Relaxed structures: Nb2O5

In Nb2O5, one Nb atom in 8 was replaced by V, Ge or Zr. All runs used one cell of 28 atoms, in which the atoms and the lattice relaxed.

Nb2O5 (C2/c), relaxed in HSE06:
{"group": "C2/c", "cell": {"a": 12.739, "b": 4.89, "c": 5.577, "beta": 104.12}, "sites": [["Nb", "8f", 0.141, 0.2435, 0.2529], ["O", "4e", 0, 0.1123, 0.25], ["O", "8f", 0.1114, 0.4473, 0.9799], ["O", "8f", 0.2051, 0.0681, 0.6273]]}

Nb2O5 (C2/c), relaxed in r2SCAN+D3(BJ)-ATM:
{"group": "C2/c", "cell": {"a": 12.775, "b": 4.88, "c": 5.561, "beta": 104.85}, "sites": [["Nb", "8f", 0.1399, 0.2419, 0.2497], ["O", "4e", 0, 0.1027, 0.25], ["O", "8f", 0.1091, 0.4443, 0.9701], ["O", "8f", 0.2056, 0.071, 0.628]]}

V substituting for Nb in Nb2O5 (C2/c), 1 in 8, relaxed in HSE06:
28
Lattice="-6.3164 2.4206 -0.0605 1.3963 4.8793 -5.3942 1.3783 -4.8501 -5.3724" pbc="T T T"
O 2.407 -0.51 -9.454
Nb -2.11 1.232 -9.487
O -0.337 0.376 -8.755
O -2.811 -0.212 -8.214
O 0.632 2.702 -7.975
O -1.891 2.235 -7.373
Nb 0.079 1.168 -6.763
O -4.475 3.026 -6.757
V -2.728 3.635 -6.828
Nb -2.825 -1.209 -6.733
O -1 -0.324 -6.096
O -1.074 4.519 -6.133
O -3.465 5.108 -5.563
O -3.518 0.253 -5.516
O -0.057 -2.706 -5.271
O -0.035 2.18 -5.289
O -2.525 -2.09 -4.74
O -2.536 2.78 -4.732
Nb -0.751 -1.196 -4.078
Nb -3.47 1.319 -4.072
Nb -0.73 3.675 -4.098
O 1.026 -0.542 -4.016
O -1.761 0.328 -3.401
O -4.217 -0.336 -2.754
O -0.752 2.689 -2.608
O -3.231 2.086 -2.052
O 0.339 0.533 -1.369
Nb -1.453 1.16 -1.39

V substituting for Nb in Nb2O5 (C2/c), 1 in 8, relaxed in PBEsol:
28
Lattice="-6.3323 2.4124 -0.0515 1.4102 4.8704 -5.3577 1.3836 -4.8482 -5.3445" pbc="T T T"
O 2.42 -0.486 -9.402
Nb -2.117 1.232 -9.416
O -0.334 0.378 -8.704
O -2.819 -0.219 -8.178
O 0.657 2.695 -7.902
O -1.86 2.198 -7.324
V -2.744 3.614 -6.769
Nb -2.835 -1.23 -6.68
Nb 0.069 1.161 -6.728
O -4.471 3 -6.718
O -1.006 -0.34 -6.064
O -1.068 4.496 -6.09
O -3.536 0.24 -5.492
O -3.458 5.083 -5.537
O -0.044 -2.706 -5.22
O -0.022 2.171 -5.231
O -2.525 -2.084 -4.703
O -2.527 2.778 -4.706
Nb -0.74 -1.189 -4.062
Nb -0.728 3.678 -4.074
O 1.034 -0.501 -3.999
Nb -3.487 1.313 -4.03
O -1.762 0.333 -3.383
O -4.223 -0.322 -2.755
O -0.748 2.677 -2.568
O -3.23 2.068 -2.025
O 0.345 0.49 -1.36
Nb -1.446 1.141 -1.382

V substituting for Nb in Nb2O5 (C2/c), 1 in 8, relaxed in r2SCAN:
28
Lattice="-6.3399 2.4189 -0.0387 1.4207 4.8776 -5.3823 1.3986 -4.8551 -5.3675" pbc="T T T"
Nb -2.099 1.232 -9.467
O 2.444 -0.484 -9.444
O -0.314 0.379 -8.737
O -2.81 -0.23 -8.222
O 0.675 2.71 -7.919
O -1.859 2.208 -7.347
V -2.728 3.622 -6.804
Nb -2.823 -1.224 -6.72
Nb 0.093 1.164 -6.737
O -4.463 2.997 -6.731
O -0.991 -0.336 -6.085
O -1.059 4.506 -6.113
O -3.464 5.109 -5.569
O -3.529 0.255 -5.525
O -0.03 -2.72 -5.225
O -0.006 2.164 -5.237
O -2.518 -2.085 -4.717
O -2.524 2.785 -4.714
Nb -0.735 -1.194 -4.058
Nb -3.481 1.314 -4.058
Nb -0.718 3.681 -4.071
O 1.043 -0.507 -4.017
O -1.755 0.335 -3.392
O -4.23 -0.339 -2.768
O -0.736 2.697 -2.56
O -3.231 2.076 -2.03
O 0.346 0.495 -1.366
Nb -1.447 1.151 -1.368

V substituting for Nb in Nb2O5 (C2/c), 1 in 8, relaxed in r2SCAN+D3(BJ)-ATM:
28
Lattice="-6.329 2.4108 -0.0242 1.4315 4.8639 -5.3601 1.4072 -4.842 -5.3464" pbc="T T T"
O 2.46 -0.469 -9.408
Nb -2.078 1.23 -9.425
O -0.296 0.382 -8.696
O -2.792 -0.237 -8.196
O 0.698 2.709 -7.866
O -1.835 2.193 -7.31
V -2.71 3.608 -6.772
Nb -2.806 -1.224 -6.689
Nb 0.108 1.158 -6.7
O -4.438 2.976 -6.692
O -0.979 -0.34 -6.056
O -1.044 4.488 -6.081
O -3.449 5.098 -5.552
O -3.518 0.258 -5.507
O -0.013 -2.718 -5.183
O 0.01 2.151 -5.195
O -2.503 -2.076 -4.69
O -2.507 2.782 -4.688
Nb -0.722 -1.189 -4.031
O 1.051 -0.49 -4.002
Nb -3.469 1.312 -4.037
Nb -0.705 3.672 -4.044
O -1.746 0.338 -3.372
O -4.221 -0.344 -2.761
O -0.725 2.694 -2.529
O -3.219 2.065 -2.012
O 0.349 0.478 -1.36
Nb -1.438 1.144 -1.351

Ge substituting for Nb in Nb2O5 (C2/c), 1 in 8, spin-polarized, relaxed in HSE06:
28
Lattice="-6.3784 2.4581 -0.0814 1.3411 4.8207 -5.3135 1.3838 -4.9001 -5.3742" pbc="T T T"
O 2.35 -0.612 -9.473
Nb -2.273 1.206 -9.448
O -0.385 0.267 -8.742
O -2.876 -0.178 -8.155
O 0.476 2.634 -7.919
O -1.929 2.135 -7.379
Nb -2.864 -1.26 -6.707
Nb 0.113 1.089 -6.737
O -4.536 2.944 -6.748
Ge -2.868 3.667 -6.466
O -1.043 -0.388 -6.066
O -1.142 4.469 -6.093
O -3.594 5.114 -5.552
O -3.559 0.21 -5.495
O -0.072 -2.744 -5.259
O -0.054 2.097 -5.273
O -2.591 2.782 -4.803
O -2.569 -2.108 -4.745
Nb -0.761 -1.153 -4.108
Nb -0.855 3.626 -4.087
O 1.002 -0.557 -3.995
Nb -3.649 1.046 -3.904
O -1.728 0.347 -3.406
O -4.226 -0.301 -2.788
O -0.786 2.667 -2.575
O -3.26 2.129 -2.042
Nb -1.437 1.185 -1.375
O -6.03 2.987 -1.426

Ge substituting for Nb in Nb2O5 (C2/c), 1 in 8, spin-polarized, relaxed in PBEsol:
28
Lattice="-6.3827 2.4152 -0.0714 1.387 4.8315 -5.3271 1.3852 -4.834 -5.3298" pbc="T T T"
O 2.392 -0.486 -9.405
Nb -2.207 1.272 -9.36
O -0.38 0.342 -8.697
O -2.885 -0.185 -8.154
O 0.615 2.687 -7.91
O -1.883 2.155 -7.366
Nb 0.082 1.151 -6.758
Nb -2.876 -1.218 -6.664
O -4.563 2.95 -6.737
Ge -2.822 3.583 -6.499
O -1.046 -0.336 -6.056
O -1.106 4.471 -6.073
O -3.577 0.214 -5.476
O -3.536 5.057 -5.508
O -0.034 -2.68 -5.219
O -0.043 2.156 -5.236
O -2.569 2.745 -4.776
O -2.533 -2.076 -4.713
Nb -0.725 -1.132 -4.106
Nb -0.768 3.627 -4.078
O 1.029 -0.444 -3.989
Nb -3.658 1.082 -3.868
O -1.745 0.354 -3.383
O -4.263 -0.288 -2.767
O -0.758 2.651 -2.559
O -3.229 2.101 -2.031
Nb -1.43 1.137 -1.388
O -6.03 2.89 -1.419

Ge substituting for Nb in Nb2O5 (C2/c), 1 in 8, spin-polarized, relaxed in r2SCAN:
28
Lattice="-6.3942 2.449 -0.0616 1.3688 4.8231 -5.3174 1.4034 -4.8828 -5.3625" pbc="T T T"
O 2.387 -0.561 -9.463
Nb -2.24 1.227 -9.431
O -0.364 0.298 -8.724
O -2.87 -0.188 -8.171
O 0.523 2.667 -7.88
O -1.902 2.138 -7.358
Nb -2.86 -1.255 -6.697
Nb 0.134 1.1 -6.725
O -4.523 2.927 -6.733
Ge -2.845 3.647 -6.469
O -1.028 -0.381 -6.059
O -1.127 4.458 -6.088
O -3.58 5.111 -5.563
O -3.567 0.226 -5.512
O -0.041 -2.739 -5.209
O -0.026 2.097 -5.228
O -2.582 2.78 -4.784
O -2.552 -2.087 -4.723
Nb -0.737 -1.137 -4.095
Nb -0.827 3.623 -4.066
O 1.027 -0.505 -3.99
Nb -3.647 1.056 -3.899
O -1.726 0.364 -3.399
O -4.239 -0.317 -2.793
O -0.766 2.678 -2.529
O -3.252 2.113 -2.023
Nb -1.435 1.17 -1.357
O -6.043 2.938 -1.411

Ge substituting for Nb in Nb2O5 (C2/c), 1 in 8, spin-polarized, relaxed in r2SCAN+D3(BJ)-ATM:
28
Lattice="-6.3814 2.44 -0.0472 1.3796 4.8098 -5.3012 1.4119 -4.8664 -5.3442" pbc="T T T"
O 2.402 -0.544 -9.433
Nb -2.215 1.227 -9.398
O -0.347 0.304 -8.69
O -2.852 -0.193 -8.152
O 0.546 2.669 -7.836
O -1.879 2.126 -7.324
Nb -2.843 -1.251 -6.673
Nb 0.147 1.097 -6.696
O -4.499 2.907 -6.703
Ge -2.827 3.633 -6.445
O -1.111 4.442 -6.062
O -1.015 -0.381 -6.034
O -3.565 5.099 -5.551
O -3.552 0.233 -5.501
O -0.023 -2.732 -5.171
O -0.012 2.087 -5.192
O -2.566 2.773 -4.758
O -2.535 -2.075 -4.698
Nb -0.721 -1.131 -4.071
O 1.038 -0.485 -3.976
Nb -0.812 3.611 -4.042
Nb -3.631 1.054 -3.884
O -1.716 0.369 -3.381
O -4.227 -0.324 -2.787
O -0.751 2.676 -2.499
O -3.238 2.1 -2.007
O -6.028 2.914 -1.393
Nb -1.427 1.164 -1.341

Zr substituting for Nb in Nb2O5 (C2/c), 1 in 8, spin-polarized, relaxed in HSE06:
28
Lattice="-6.4244 2.4557 -0.092 1.4063 4.982 -5.4886 1.391 -4.8815 -5.4024" pbc="T T T"
O -3.91 2.012 -9.575
Nb -2.101 1.4 -9.543
O -0.337 0.41 -8.886
O -2.849 -0.217 -8.339
O 0.638 2.817 -8.126
O -1.835 2.119 -7.605
Nb -2.874 -1.172 -6.857
Nb -0.113 1.217 -6.887
O 1.624 0.627 -6.803
Zr -2.877 3.697 -6.821
O -1.061 -0.283 -6.185
O -0.998 4.723 -6.21
O -3.508 0.34 -5.626
O -3.569 5.189 -5.565
O -0.063 -2.628 -5.362
O -0.255 2.301 -5.376
O -2.557 -2.098 -4.792
O -2.503 2.838 -4.78
O -5.378 1.959 -4.155
Nb -0.746 -1.171 -4.103
Nb -0.641 3.79 -4.114
Nb -3.685 1.091 -3.995
O -1.75 0.363 -3.439
O -4.336 -0.312 -3.038
O -0.723 2.787 -2.66
O -3.27 2.138 -2.123
O -6.067 3.084 -1.462
Nb -1.457 1.223 -1.427

Zr substituting for Nb in Nb2O5 (C2/c), 1 in 8, spin-polarized, relaxed in PBEsol:
28
Lattice="-6.4661 2.4697 -0.0465 1.4023 4.876 -5.4233 1.4481 -4.8844 -5.4195" pbc="T T T"
Nb -2.18 1.301 -9.473
O -3.964 1.955 -9.52
O -0.346 0.306 -8.863
O -2.859 -0.232 -8.27
O 0.694 2.681 -8.076
O -1.799 2.058 -7.549
Nb -0.03 1.202 -6.862
Nb -2.863 -1.231 -6.766
O 1.662 0.424 -6.81
Zr -2.924 3.568 -6.69
O -1.08 -0.307 -6.117
O -1.037 4.599 -6.102
O -3.546 0.268 -5.569
O -3.636 5.152 -5.535
O -0.005 -2.625 -5.351
O -0.051 2.237 -5.36
O -2.52 -2.093 -4.773
O -2.532 2.754 -4.706
Nb -0.718 -1.142 -4.131
O 1.067 -0.471 -4.073
Nb -0.754 3.693 -4.113
Nb -3.655 1.203 -3.999
O -1.738 0.339 -3.399
O -4.268 -0.19 -2.908
O -0.731 2.67 -2.62
O -3.26 2.147 -2.046
Nb -1.437 1.196 -1.398
O -6.109 2.998 -1.372

Zr substituting for Nb in Nb2O5 (C2/c), 1 in 8, spin-polarized, relaxed in r2SCAN:
28
Lattice="-6.4519 2.4633 -0.0569 1.4251 4.9531 -5.4621 1.4277 -4.8934 -5.4083" pbc="T T T"
Nb -2.106 1.374 -9.515
O -3.907 2.015 -9.541
O -0.313 0.386 -8.866
O -2.845 -0.238 -8.337
O 0.687 2.788 -8.059
O -1.808 2.088 -7.572
Nb -0.069 1.196 -6.865
Nb -2.857 -1.198 -6.834
O 1.662 0.548 -6.79
Zr -2.868 3.659 -6.781
O -1.047 -0.309 -6.16
O -0.994 4.676 -6.165
O -3.509 0.343 -5.631
O -3.587 5.183 -5.559
O -0.024 -2.653 -5.313
O -0.201 2.257 -5.321
O -2.539 -2.09 -4.77
O -2.482 2.814 -4.744
Nb -0.725 -1.165 -4.086
O -5.381 1.99 -4.119
Nb -0.661 3.777 -4.079
Nb -3.676 1.116 -3.992
O -1.738 0.365 -3.423
O -4.329 -0.307 -3.03
O -0.712 2.777 -2.598
O -3.271 2.132 -2.086
Nb -1.45 1.216 -1.394
O -6.088 3.047 -1.407

Zr substituting for Nb in Nb2O5 (C2/c), 1 in 8, spin-polarized, relaxed in r2SCAN+D3(BJ)-ATM:
28
Lattice="-6.4412 2.4578 -0.0371 1.4365 4.9348 -5.4387 1.4427 -4.8801 -5.3885" pbc="T T T"
Nb -2.078 1.367 -9.474
O -3.873 2.022 -9.482
O -0.291 0.386 -8.825
O -2.821 -0.245 -8.31
O 0.716 2.78 -8.003
O -1.78 2.076 -7.53
Nb -2.834 -1.197 -6.801
O 1.678 0.52 -6.765
Nb -0.044 1.193 -6.823
Zr -2.85 3.64 -6.748
O -1.03 -0.313 -6.126
O -0.98 4.652 -6.127
O -3.491 0.352 -5.615
O -3.578 5.175 -5.545
O -0.001 -2.651 -5.27
O -0.176 2.244 -5.276
O -2.516 -2.078 -4.742
O -2.463 2.805 -4.711
Nb -0.708 -1.159 -4.059
O -5.359 2.001 -4.081
Nb -3.66 1.115 -3.971
Nb -0.647 3.768 -4.047
O -1.729 0.367 -3.4
O -4.317 -0.315 -3.024
O -0.701 2.772 -2.564
O -3.259 2.12 -2.065
Nb -1.442 1.209 -1.374
O -6.075 3.025 -1.379
